Relaxed structures: ScGa2AlN4

In ScGa2AlN4, every Ga atom was replaced by B, Y or In. Each began in the structure of ScGa2AlN4, and the atoms and the lattice relaxed within its symmetry.

ScB2AlN4 (P-42m), unstable to distortion according to a learned potential, relaxed in PBE:
{"group": "P-42m", "cell": {"a": 4.063, "c": 4.363}, "sites": [["Al", "1a", 0, 0, 0], ["B", "2f", 0, 0.5, 0.5], ["N", "4n", 0.2402, 0.2402, 0.6968], ["Sc", "1d", 0.5, 0.5, 0]]}

ScY2AlN4 (P-42m), relaxed in PBE:
{"group": "P-42m", "cell": {"a": 5.006, "c": 4.878}, "sites": [["Al", "1a", 0, 0, 0], ["N", "4n", 0.2378, 0.2378, 0.7848], ["Sc", "1d", 0.5, 0.5, 0], ["Y", "2f", 0, 0.5, 0.5]]}

ScIn2AlN4 (P-42m), relaxed in r2SCAN:
{"group": "P-42m", "cell": {"a": 4.834, "c": 4.739}, "sites": [["Al", "1a", 0, 0, 0], ["In", "2f", 0, 0.5, 0.5], ["N", "4n", 0.2349, 0.2349, 0.7777], ["Sc", "1d", 0.5, 0.5, 0]]}

ScIn2AlN4 (P-42m), held on the lattice of ScGa2AlN4, relaxed in PBE:
{"group": "P-42m", "cell": {"a": 4.622, "c": 4.557}, "sites": [["Al", "1a", 0, 0, 0], ["In", "2f", 0, 0.5, 0.5], ["N", "4n", 0.2345, 0.2345, 0.7788], ["Sc", "1d", 0.5, 0.5, 0]]}
